Relaxed structures: Rb4OBr2

Films of Rb4OBr2 were cut with (001) or (100) faces. Each has the bulk's composition, and bare surfaces. The in-plane lattice was held at the bulk's, and all atoms relaxed.

Rb4OBr2 (I4/mmm), relaxed in LDA (SIESTA):
{"group": "I4/mmm", "cell": {"a": 5.273, "c": 16.708}, "sites": [["Br", "4e", 0, 0, 0.3599], ["O", "2a", 0, 0, 0], ["Rb", "4c", 0, 0.5, 0], ["Rb", "4e", 0, 0, 0.1561]]}

The (001) surface of Rb4OBr2 (I4/mmm), 8.5 Å film, relaxed in HSE06 (VASP):
7
Lattice="5.4827 0 0 0 5.4827 0 0 0 18.3049" pbc="T T F"
Rb 2.741 2.741 6.521
Br 0 0 6.697
Rb 2.741 0 9.152
Rb 0 2.741 9.152
O 2.741 2.741 9.152
Br 0 0 11.607
Rb 2.741 2.741 11.784

The (001) surface of Rb4OBr2 (I4/mmm), 8.5 Å film, relaxed in PBEsol (Quantum ESPRESSO):
7
Lattice="5.4034 0 0 0 5.4034 0 0 0 18.3049" pbc="T T F"
Rb 2.702 2.702 6.555
Br 0 0 6.77
Rb 2.702 0 9.152
Rb 0 2.702 9.152
O 2.702 2.702 9.152
Br 0 0 11.535
Rb 2.702 2.702 11.75

The (001) surface of Rb4OBr2 (I4/mmm), 8.5 Å film, relaxed in r2SCAN (VASP):
7
Lattice="5.4446 0 0 0 5.4446 0 0 0 18.3049" pbc="T T F"
Rb 2.722 2.722 6.518
Br 0 0 6.722
Rb 2.722 0 9.152
Rb 0 2.722 9.152
O 2.722 2.722 9.152
Br 0 0 11.583
Rb 2.722 2.722 11.786

The (001) surface of Rb4OBr2 (I4/mmm), 8.5 Å film, relaxed in optPBE-vdW (VASP):
7
Lattice="5.466 0 0 0 5.466 0 0 0 18.3049" pbc="T T F"
Rb 2.733 2.733 6.481
Br 0 0 6.697
Rb 2.733 0 9.152
Rb 0 2.733 9.152
O 2.733 2.733 9.152
Br 0 0 11.608
Rb 2.733 2.733 11.824

The (001) surface of Rb4OBr2 (I4/mmm), 8.5 Å film, relaxed in LDA (SIESTA):
7
Lattice="5.2733 0 0 0 5.2733 0 0 0 18.3049" pbc="T T F"
Rb 2.637 2.637 6.589
Br 0 0 6.82
Rb 2.637 0 9.152
Rb 0 2.637 9.152
O 2.637 2.637 9.152
Br 0 0 11.485
Rb 2.637 2.637 11.716

The (100) surface of Rb4OBr2 (I4/mmm), 8.1 Å film, relaxed in HSE06 (VASP):
21
Lattice="17.3817 0 0 0 5.4827 0 0 0 18.4114" pbc="T T F"
Rb 8.691 0 6.151
Rb 0 0 6.538
O 8.691 2.741 6.492
Rb 6.014 2.741 6.734
Rb 11.367 2.741 6.734
Br 2.56 2.741 6.764
Br 14.822 2.741 6.764
O 0 0 9.206
Rb 2.703 0 9.206
Br 6.317 0 9.206
Br 11.064 0 9.206
Rb 14.678 0 9.206
Rb 0 2.741 9.206
Rb 8.691 2.741 9.206
Br 2.56 2.741 11.648
Br 14.822 2.741 11.648
Rb 6.014 2.741 11.677
Rb 11.367 2.741 11.677
Rb 0 0 11.873
O 8.691 2.741 11.92
Rb 8.691 0 12.26

The (100) surface of Rb4OBr2 (I4/mmm), 8.1 Å film, relaxed in PBEsol (Quantum ESPRESSO):
21
Lattice="17.0652 0 0 0 5.4034 0 0 0 18.4114" pbc="T T F"
Rb 8.533 0 6.156
O 8.533 2.702 6.531
Rb 0 0 6.571
Br 2.491 2.702 6.827
Rb 5.883 2.702 6.811
Rb 11.182 2.702 6.811
Br 14.574 2.702 6.827
O 0 0 9.206
Rb 2.665 0 9.206
Br 6.232 0 9.206
Br 10.834 0 9.206
Rb 14.4 0 9.206
Rb 0 2.702 9.206
Rb 8.533 2.702 9.206
Br 2.491 2.702 11.584
Rb 5.883 2.702 11.601
Rb 11.182 2.702 11.601
Br 14.574 2.702 11.584
Rb 0 0 11.84
O 8.533 2.702 11.881
Rb 8.533 0 12.255

The (100) surface of Rb4OBr2 (I4/mmm), 8.1 Å film, relaxed in r2SCAN (VASP):
21
Lattice="17.3002 0 0 0 5.4446 0 0 0 18.4114" pbc="T T F"
Rb 8.65 0 6.115
Rb 0 0 6.537
O 8.65 2.722 6.504
Br 2.532 2.722 6.792
Rb 5.971 2.722 6.784
Rb 11.329 2.722 6.784
Br 14.768 2.722 6.792
O 0 0 9.206
Rb 2.695 0 9.206
Br 6.305 0 9.206
Br 10.995 0 9.206
Rb 14.605 0 9.206
Rb 0 2.722 9.206
Rb 8.65 2.722 9.206
Br 2.532 2.722 11.62
Rb 5.971 2.722 11.627
Rb 11.329 2.722 11.627
Br 14.768 2.722 11.62
Rb 0 0 11.875
O 8.65 2.722 11.907
Rb 8.65 0 12.296

The (100) surface of Rb4OBr2 (I4/mmm), 8.1 Å film, relaxed in optPBE-vdW (VASP):
21
Lattice="17.4406 0 0 0 5.466 0 0 0 18.4114" pbc="T T F"
Rb 8.72 0 6.011
Rb 0 0 6.502
O 8.72 2.733 6.474
Br 2.545 2.733 6.776
Rb 5.996 2.733 6.77
Rb 11.445 2.733 6.77
Br 14.895 2.733 6.776
O 0 0 9.206
Rb 2.734 0 9.206
Br 6.338 0 9.206
Br 11.102 0 9.206
Rb 14.707 0 9.206
Rb 0 2.733 9.206
Rb 8.72 2.733 9.206
Br 2.545 2.733 11.635
Rb 5.996 2.733 11.642
Rb 11.445 2.733 11.642
Br 14.895 2.733 11.635
Rb 0 0 11.91
O 8.72 2.733 11.937
Rb 8.72 0 12.401

The (100) surface of Rb4OBr2 (I4/mmm), 8.1 Å film, relaxed in LDA (SIESTA):
21
Lattice="16.7076 0 0 0 5.2733 0 0 0 18.4114" pbc="T T F"
Rb 8.354 0 6.104
Rb 0 0 6.613
O 8.354 2.637 6.568
Br 2.423 2.637 6.878
Rb 5.754 2.637 6.921
Rb 10.954 2.637 6.921
Br 14.285 2.637 6.878
O 0 0 9.206
Rb 2.623 0 9.206
Br 6.114 0 9.206
Br 10.594 0 9.206
Rb 14.085 0 9.206
Rb 0 2.637 9.206
Rb 8.354 2.637 9.206
Br 2.423 2.637 11.533
Rb 5.754 2.637 11.491
Rb 10.954 2.637 11.491
Br 14.285 2.637 11.533
Rb 0 0 11.798
O 8.354 2.637 11.844
Rb 8.354 0 12.308
